Relaxed structures: Tl5Cl3Br2

The amount of O in Tl5Cl3Br2 was varied, by putting it in place of one Cl atom (6-fold site) in cells of 30 and 20 atoms. In each cell the atoms and the lattice relaxed.

Tl5Cl3Br2 (C2/m), relaxed in r2SCAN:
{"group": "C2/m", "cell": {"a": 16.521, "b": 4.473, "c": 11.708, "beta": 126.47}, "sites": [["Br", "4i", 0.1511, 0.5, 0.2584], ["Cl", "2d", 0, 0.5, 0.5], ["Cl", "4i", 0.1164, 0, 0.8633], ["Tl", "2a", 0, 0, 0], ["Tl", "4i", 0.0969, 0, 0.4162], ["Tl", "4i", 0.2108, 0.5, 0.8009]]}

Tl5Cl3Br2 (C2/m), relaxed in HSE12:
{"group": "C2/m", "cell": {"a": 16.607, "b": 4.543, "c": 11.882, "beta": 126.21}, "sites": [["Br", "4i", 0.1518, 0.5, 0.2569], ["Cl", "2d", 0, 0.5, 0.5], ["Cl", "4i", 0.1165, 0, 0.8648], ["Tl", "2a", 0, 0, 0], ["Tl", "4i", 0.0942, 0, 0.4092], ["Tl", "4i", 0.2078, 0.5, 0.8007]]}

O substituting for Cl (6-fold site) in Tl5Cl3Br2 (C2/m), 11.1% O, spin-polarized, relaxed in r2SCAN:
{"group": "C2/m", "cell": {"a": 16.421, "b": 13.237, "c": 11.465, "beta": 126.42}, "sites": [["Br", "4i", 0.1491, 0.5, 0.2536], ["Br", "8j", 0.1522, 0.1692, 0.2723], ["Cl", "4h", 0, 0.1782, 0.5], ["Cl", "4i", 0.122, 0, 0.8719], ["Cl", "8j", 0.1166, 0.3381, 0.8598], ["O", "2d", 0, 0.5, 0.5], ["Tl", "2a", 0, 0, 0], ["Tl", "4g", 0, 0.3271, 0], ["Tl", "4i", 0.0965, 0, 0.4182], ["Tl", "4i", 0.1983, 0.5, 0.7736], ["Tl", "8j", 0.0848, 0.3583, 0.4288], ["Tl", "8j", 0.2138, 0.1657, 0.8001]]}

O substituting for Cl (6-fold site) in Tl5Cl3Br2 (C2/m), 11.1% O, spin-polarized, relaxed in PBEsol:
{"group": "C2/m", "cell": {"a": 15.993, "b": 13.012, "c": 11.279, "beta": 126.4}, "sites": [["Br", "4i", 0.1429, 0.5, 0.2513], ["Br", "8j", 0.1568, 0.1672, 0.269], ["Cl", "4h", 0, 0.1717, 0.5], ["Cl", "4i", 0.1189, 0, 0.8695], ["Cl", "8j", 0.1186, 0.3342, 0.8635], ["O", "2d", 0, 0.5, 0.5], ["Tl", "2a", 0, 0, 0], ["Tl", "4g", 0, 0.3237, 0], ["Tl", "4i", 0.0988, 0, 0.4167], ["Tl", "4i", 0.1897, 0.5, 0.7606], ["Tl", "8j", 0.0832, 0.36, 0.4302], ["Tl", "8j", 0.2141, 0.1631, 0.7993]]}

O substituting for Cl (6-fold site) in Tl5Cl3Br2 (C2/m), 11.1% O, spin-polarized, relaxed in HSE12 (doubtful: this method may have relaxed the cell to another structure than the given one):
{"group": "C2/m", "cell": {"a": 16.463, "b": 13.557, "c": 11.778, "beta": 126.25}, "sites": [["Br", "4i", 0.1516, 0.5, 0.2516], ["Br", "8j", 0.1535, 0.1681, 0.2641], ["Cl", "4h", 0, 0.1718, 0.5], ["Cl", "4i", 0.1143, 0, 0.8628], ["Cl", "8j", 0.115, 0.3432, 0.858], ["O", "2d", 0, 0.5, 0.5], ["Tl", "2a", 0, 0, 0], ["Tl", "4g", 0, 0.3328, 0], ["Tl", "4i", 0.0942, 0, 0.4112], ["Tl", "4i", 0.1523, 0.5, 0.7188], ["Tl", "8j", 0.099, 0.3352, 0.4158], ["Tl", "8j", 0.2081, 0.1648, 0.806]]}

O substituting for Cl (6-fold site) in Tl5Cl3Br2 (C2/m), 16.7% O, spin-polarized, relaxed in r2SCAN:
20
Lattice="-8.1682 2.1971 -0.0225 -0.0071 8.7605 0.0205 -1.2423 2.1692 -9.2536" pbc="T T T"
Tl -1.335 2.312 -9.215
Tl -9.29 8.727 -9.141
Cl -4.145 10.836 -8.103
Cl -4.103 6.559 -7.971
Tl -6.156 4.293 -7.507
Br -8.82 10.932 -6.86
Br -8.481 6.692 -6.755
Tl -5.63 8.71 -6.669
Tl -2.754 2.088 -5.374
Tl -2.687 6.637 -5.263
O -4.339 8.741 -4.696
Cl -4.988 4.428 -4.592
Tl -6.963 10.845 -3.927
Tl -6.931 6.698 -3.77
Br -0.629 2.143 -2.589
Tl -3.645 8.732 -2.472
Br -0.884 6.702 -2.184
Tl -3.354 4.387 -1.819
Cl -5.359 2.062 -1.384
Cl -5.229 6.669 -1.178

O substituting for Cl (6-fold site) in Tl5Cl3Br2 (C2/m), 16.7% O, spin-polarized, relaxed in PBEsol:
20
Lattice="-7.9189 2.1412 -0.0161 0.0181 8.6304 0.0148 -1.1906 2.1393 -9.1652" pbc="T T T"
Tl -1.291 2.265 -9.12
Tl -9.01 8.567 -9.077
Cl -4.032 10.59 -8.044
Cl -3.98 6.515 -7.882
Tl -5.936 4.228 -7.406
Br -8.423 10.708 -6.835
Br -8.224 6.579 -6.736
Tl -5.528 8.578 -6.556
Tl -2.647 1.995 -5.348
Tl -2.587 6.599 -5.209
O -4.2 8.659 -4.635
Cl -4.745 4.333 -4.539
Tl -6.649 10.637 -3.881
Tl -6.738 6.54 -3.749
Br -0.643 2.084 -2.54
Tl -3.467 8.621 -2.416
Br -0.8 6.601 -2.196
Tl -3.221 4.332 -1.787
Cl -5.194 2.056 -1.314
Cl -5.098 6.577 -1.22

O substituting for Cl (6-fold site) in Tl5Cl3Br2 (C2/m), 16.7% O, spin-polarized, relaxed in HSE06:
20
Lattice="-8.2065 2.263 -0.0497 -0.0096 9.0128 -0.068 -1.2534 2.3262 -9.5541" pbc="T T T"
Tl -1.403 11.33 -9.577
Tl -9.303 9.149 -9.473
Cl -4.124 6.907 -8.286
Cl -4.161 11.146 -8.266
Tl -6.08 4.503 -7.79
Br -8.57 6.928 -7.238
Br -8.742 11.341 -7.103
Tl -5.625 9.007 -6.837
Tl -2.613 6.861 -5.595
Tl -2.695 2.195 -5.54
O -4.269 9.099 -4.94
Cl -4.954 4.587 -4.794
Tl -7.156 6.727 -3.991
Tl -7.051 11.335 -4.019
Tl -3.708 9.043 -2.715
Br -0.69 2.234 -2.465
Br -0.909 6.85 -2.486
Tl -3.478 4.622 -1.871
Cl -5.367 6.98 -1.543
Cl -5.366 2.143 -1.419

O substituting for Cl (6-fold site) in Tl5Cl3Br2 (C2/m), 16.7% O, spin-polarized, relaxed in HSE12:
20
Lattice="-8.1953 2.2493 -0.0474 -0.0005 8.9923 -0.0493 -1.2526 2.3 -9.5185" pbc="T T T"
Tl -1.39 11.282 -9.526
Tl -9.298 9.096 -9.441
Cl -4.125 6.874 -8.24
Cl -4.151 11.114 -8.214
Tl -6.085 4.481 -7.752
Br -8.592 6.873 -7.191
Br -8.732 11.283 -7.063
Tl -5.627 8.981 -6.811
Tl -2.609 6.825 -5.562
Tl -2.683 2.185 -5.517
O -4.274 9.061 -4.906
Cl -4.94 4.558 -4.769
Tl -7.115 6.718 -3.974
Tl -7.02 11.286 -3.989
Tl -3.686 9.008 -2.677
Br -0.661 2.235 -2.468
Br -0.893 6.825 -2.456
Tl -3.46 4.591 -1.861
Cl -5.346 6.941 -1.511
Cl -5.358 2.131 -1.408
